Relaxed structures: Al5P2As2Sb

One point defect at a time was put into Al5P2As2Sb: Sb-on-Al antisite (next to 4 As); P vacancy (site 2 of 2); Sb interstitial. The perfect cell has 30 atoms. Its lattice was held, and the atoms relaxed.

A neutral Sb-on-Al antisite (next to 4 As) in Al5P2As2Sb (Imm2), 30-atom cell, relaxed in r2SCAN (VASP):
30
Lattice="-4.0283 -4.0293 0 8.0566 -4.0293 0 -2.0141 -2.0147 14.2124" pbc="T T T"
P 4.016 -8.049 0.212
P 0 -4.029 0.208
P 4.041 -4.039 0.212
Al -2.022 -4.022 1.493
Al 2.022 -4.037 1.493
Al 6.042 -4.029 1.501
P 1.996 -6.055 2.79
P -1.996 -2.004 2.79
P 2.014 -2.015 2.764
Al 4.028 -6.044 4.038
Al -0.022 -6.014 4.079
Al 0.022 -2.045 4.079
As -3.835 -4.028 5.381
As 3.835 -4.03 5.381
As 0 -4.029 5.531
Sb 2.014 -8.059 7.003
Al -1.98 -4.067 6.95
Al 1.98 -3.992 6.95
As -2.014 -6.044 8.371
As 2.015 -5.783 8.573
As -2.015 -2.276 8.573
Al -3.983 -6.084 9.847
Al -0.045 -6.004 9.847
Al 4.028 -6.044 9.91
Sb 0.015 -8.026 11.483
Sb -4.043 -4.062 11.483
Sb 0 -4.029 11.523
Al 2.014 -8.059 13.133
Al -2.029 -4.019 13.132
Al 2.029 -4.04 13.132

A neutral Sb-on-Al antisite (next to 4 As) in Al5P2As2Sb (Imm2), 30-atom cell, relaxed in PBEsol (VASP):
30
Lattice="-4.029 -4.0301 0 8.0581 -4.0301 0 -2.0145 -2.015 14.1916" pbc="T T T"
P 4.017 -8.051 0.216
P 0 -4.03 0.21
P 4.041 -4.039 0.216
Al -2.022 -4.023 1.491
Al 2.022 -4.037 1.491
Al 6.044 -4.03 1.5
P 1.999 -6.053 2.787
P -1.999 -2.007 2.787
P 2.015 -2.015 2.761
Al 4.029 -6.045 4.03
Al -0.019 -6.009 4.067
Al 0.019 -2.051 4.067
As -3.844 -4.033 5.381
As 3.844 -4.028 5.381
As 0 -4.03 5.519
Al -1.98 -4.068 6.937
Al 1.98 -3.993 6.937
Sb 2.015 -8.06 6.986
As -2.015 -6.045 8.361
As 2.014 -5.801 8.546
As -2.014 -2.259 8.546
Al -3.979 -6.081 9.834
Al -0.05 -6.009 9.834
Al 4.029 -6.045 9.895
Sb 0.013 -8.028 11.469
Sb -4.042 -4.062 11.469
Sb 0 -4.03 11.505
Al 2.015 -8.06 13.12
Al -2.029 -4.02 13.121
Al 2.029 -4.04 13.121

A neutral P vacancy (site 2 of 2) in Al5P2As2Sb (Imm2), 30-atom cell, spin-polarized, relaxed in r2SCAN (VASP):
29
Lattice="-4.0283 -4.0293 0 8.0566 -4.0293 0 -2.0141 -2.0147 14.2124" pbc="T T T"
P -4.028 -4.029 0.229
P 4.093 -4.078 0.31
P -0.065 -3.98 0.31
Al 2.014 -4.029 1.53
Al 6.146 -4.088 1.677
Al -2.117 -3.971 1.677
P 2.012 -6.039 2.837
P 2.017 -2.019 2.837
Al 4.114 -6.157 3.971
Al -0.086 -1.902 3.971
Al 0 -6.044 4.149
As 4.077 -4.104 5.451
As -4.028 -4.029 5.534
As -0.049 -3.954 5.451
Al 2.007 -8.057 6.944
Al -2.007 -4.03 6.944
Al 2.014 -4.029 6.858
As -1.997 -6.065 8.343
As 1.997 -6.023 8.343
As -2.014 -2.015 8.384
Al -4.01 -6.062 9.797
Al 0 -6.044 9.8
Al 4.01 -6.026 9.797
Sb -4.028 -4.029 11.445
Sb -0.023 -8.045 11.492
Sb 0.023 -4.043 11.492
Al 2.017 -8.054 13.126
Al -2.017 -4.034 13.126
Al 2.014 -4.029 13.216

A neutral P vacancy (site 2 of 2) in Al5P2As2Sb (Imm2), 30-atom cell, spin-polarized, relaxed in PBEsol (VASP) (doubtful):
29
Lattice="-4.029 -4.0301 0 8.0581 -4.0301 0 -2.0145 -2.015 14.1916" pbc="T T T"
P 4.081 -4.07 0.289
P -4.029 -4.03 0.334
P -0.052 -3.991 0.289
Al 2.015 -4.03 1.508
Al 6.058 -4.102 1.719
Al -2.029 -3.958 1.719
P 2.016 -6.025 2.829
P 2.013 -2.035 2.829
Al 4.153 -6.06 3.919
Al -0.124 -2.001 3.919
Al 0 -6.045 4.141
As -4.029 -4.03 5.41
As 4.073 -4.086 5.461
As -0.044 -3.974 5.461
Al 2.037 -8.048 6.903
Al -2.037 -4.042 6.903
Al 2.015 -4.03 6.865
As -2.008 -6.06 8.336
As 2.008 -6.03 8.336
As -2.015 -2.015 8.346
Al -4.021 -6.058 9.789
Al 0 -6.045 9.79
Al 4.021 -6.032 9.789
Sb -0.009 -8.053 11.478
Sb -4.029 -4.03 11.457
Sb 0.009 -4.037 11.478
Al 2.011 -8.084 13.145
Al -2.011 -4.006 13.145
Al 2.015 -4.03 13.179

A neutral Sb interstitial in Al5P2As2Sb (Imm2), 30-atom cell, spin-polarized, relaxed in r2SCAN (VASP):
31
Lattice="-4.0283 -4.0293 0 8.0566 -4.0293 0 -2.0141 -2.0147 14.2124" pbc="T T T"
P -0.027 -4.081 0.268
P 4.035 -3.974 0.311
P -4.027 -4.147 0.568
Al 1.991 -4.043 1.556
Al -1.972 -4.109 1.677
Al 5.996 -3.999 1.674
P 5.979 -6.063 2.872
P 1.964 -6.007 2.888
P 2.002 -2.086 2.913
Al 3.973 -6.043 4.129
Al -0.056 -2.008 4.124
Al -0.034 -6.052 4.179
As 3.939 -8.043 5.48
As 3.955 -4.052 5.509
As -0.096 -4.008 5.507
Al 1.933 -8.064 6.843
Al -2.129 -3.994 6.858
Al 1.928 -3.987 6.857
As -2.146 -6.001 8.24
As 1.786 -6.033 8.183
As 5.974 -6.008 8.237
Al 3.819 -5.839 9.432
Al -0.16 -5.771 9.647
Al -4.121 -6.026 9.724
Sb -3.732 -3.778 11.043
Sb -0.549 -7.868 11.082
Sb 1.876 -8.981 11.611
Sb -0.195 -3.937 11.562
Al 1.912 -4.044 13.166
Al -2.34 -4.009 13.344
Al 2.762 -8.122 13.84

A neutral Sb interstitial in Al5P2As2Sb (Imm2), 30-atom cell, spin-polarized, relaxed in PBEsol (VASP):
31
Lattice="-4.029 -4.0301 0 8.0581 -4.0301 0 -2.0145 -2.015 14.1916" pbc="T T T"
P -0.001 -4.087 0.274
P 4.055 -3.98 0.29
P -3.99 -4.115 0.542
Al 2.02 -4.048 1.545
Al 6.019 -3.979 1.645
Al -1.943 -4.114 1.676
P 5.993 -6.052 2.836
P 1.974 -6.004 2.88
P 2.018 -2.094 2.905
Al 3.99 -6.045 4.103
Al -0.051 -2.01 4.097
Al -0.02 -6.054 4.176
As 3.935 -8.049 5.458
As 3.955 -4.062 5.5
As -0.103 -4.004 5.498
Al 1.932 -8.09 6.837
Al -2.142 -4.006 6.848
Al 1.926 -3.987 6.85
As -2.165 -6.006 8.25
As 1.752 -6.045 8.158
As 5.952 -6.033 8.249
Al 3.778 -5.824 9.418
Al -0.168 -5.735 9.648
Al -0.12 -2.02 9.729
Sb -3.76 -3.781 11.028
Sb -0.576 -7.85 11.063
Sb 1.837 -9.026 11.611
Sb -0.237 -3.929 11.59
Al 1.904 -4.043 13.157
Al -2.37 -4.009 13.369
Al 2.879 -8.095 13.793
